Relaxed structures: Fe3Co10Ni

The amount of Cr in Fe3Co10Ni was varied, by putting it in place of one Fe atom (site 2 of 3) in cells of 42 and 28 atoms. In each cell the atoms and the lattice relaxed.

Cr substituting for Fe (site 2 of 3) in Fe3Co10Ni (P3m1), 11.1% Cr, spin-polarized, relaxed in PBEsol (doubtful):
{"group": "P31m", "cell": {"a": 4.256, "c": 28.06}, "sites": [["Co", "1a", 0, 0, 0.0348], ["Co", "1a", 0, 0, 0.1809], ["Co", "1a", 0, 0, 0.4642], ["Co", "1a", 0, 0, 0.8932], ["Co", "2b", "1/3", "2/3", 0.0347], ["Co", "2b", "1/3", "2/3", 0.1813], ["Co", "2b", "1/3", "2/3", 0.4637], ["Co", "2b", "1/3", "2/3", 0.8932], ["Co", "3c", 0, 0.3332, 0.9643], ["Co", "3c", 0, 0.3333, 0.6765], ["Co", "3c", 0, 0.3333, 0.8227], ["Co", "3c", 0, 0.3335, 0.5338], ["Co", "3c", 0, 0.3342, 0.3928], ["Co", "3c", 0, 0.3343, 0.2516], ["Cr", "1a", 0, 0, 0.3223], ["Fe", "1a", 0, 0, 0.7494], ["Fe", "2b", "1/3", "2/3", 0.3225], ["Fe", "2b", "1/3", "2/3", 0.7495], ["Fe", "3c", 0, 0.3334, 0.108], ["Ni", "1a", 0, 0, 0.6054], ["Ni", "2b", "1/3", "2/3", 0.6053]]}

Cr substituting for Fe (site 2 of 3) in Fe3Co10Ni (P3m1), 16.7% Cr, spin-polarized, relaxed in PBEsol:
28
Lattice="2.4552 0 0 -1.2276 2.1262 0 0 0 56.2501" pbc="T T T"
Co 0 1.417 1.018
Fe 1.228 0.709 3.078
Co 0 1.417 5.107
Co 1.228 0.709 7.101
Cr 0 1.417 9.054
Co 1.228 0.709 11.013
Co 0 1.417 13.019
Co 1.228 0.709 14.974
Ni 0 1.417 16.982
Co 1.228 0.709 18.98
Fe 0 1.417 21.03
Co 1.228 0.709 23.089
Co 0 1.417 25.066
Co 1.228 0.709 27.061
Co 0 1.417 29.037
Fe 1.228 0.709 31.096
Co 0 1.417 33.164
Co 1.228 0.709 35.135
Fe 0 1.417 37.203
Co 1.228 0.709 39.249
Co 0 1.417 41.239
Co 1.228 0.709 43.209
Ni 0 1.417 45.213
Co 1.228 0.709 47.211
Fe 0 1.417 49.262
Co 1.228 0.709 51.321
Co 0 1.417 53.297
Co 1.228 0.709 55.293
